Relaxed structures: TiAl

In TiAl, every Ti atom was replaced by Nb, Ag or Ta. Each began in the structure of TiAl, and the atoms and the lattice relaxed within its symmetry.

TiAl (P-3m1), relaxed in LDA (Quantum ESPRESSO):
{"group": "P-3m1", "cell": {"a": 2.896, "c": 8.793}, "sites": [["Al", "2d", "1/3", "2/3", 0.3755], ["Ti", "2d", "1/3", "2/3", 0.8767]]}

NbAl (P-3m1), unstable to distortion according to a learned potential, relaxed in PBEsol (our DFT code):
{"group": "P-3m1", "cell": {"a": 2.896, "c": 9.349}, "sites": [["Al", "2d", "1/3", "2/3", 0.3793], ["Nb", "2d", "1/3", "2/3", 0.8643]]}

NbAl (P-3m1), unstable to distortion according to a learned potential, relaxed in LDA (Quantum ESPRESSO):
{"group": "P-3m1", "cell": {"a": 2.873, "c": 9.279}, "sites": [["Al", "2d", "1/3", "2/3", 0.3797], ["Nb", "2d", "1/3", "2/3", 0.8641]]}

NbAl (P-3m1), unstable to distortion according to a learned potential, relaxed in PBE (SIESTA):
{"group": "P-3m1", "cell": {"a": 2.927, "c": 9.418}, "sites": [["Al", "2d", "1/3", "2/3", 0.3798], ["Nb", "2d", "1/3", "2/3", 0.864]]}

AgAl (P-3m1), relaxed in PBE (SIESTA):
{"group": "P-3m1", "cell": {"a": 2.96, "c": 9.052}, "sites": [["Ag", "2d", "1/3", "2/3", 0.866], ["Al", "2d", "1/3", "2/3", 0.3781]]}

TaAl (P-3m1), unstable to distortion according to a learned potential, relaxed in LDA (Quantum ESPRESSO):
{"group": "P-3m1", "cell": {"a": 2.874, "c": 9.233}, "sites": [["Al", "2d", "1/3", "2/3", 0.3795], ["Ta", "2d", "1/3", "2/3", 0.8647]]}
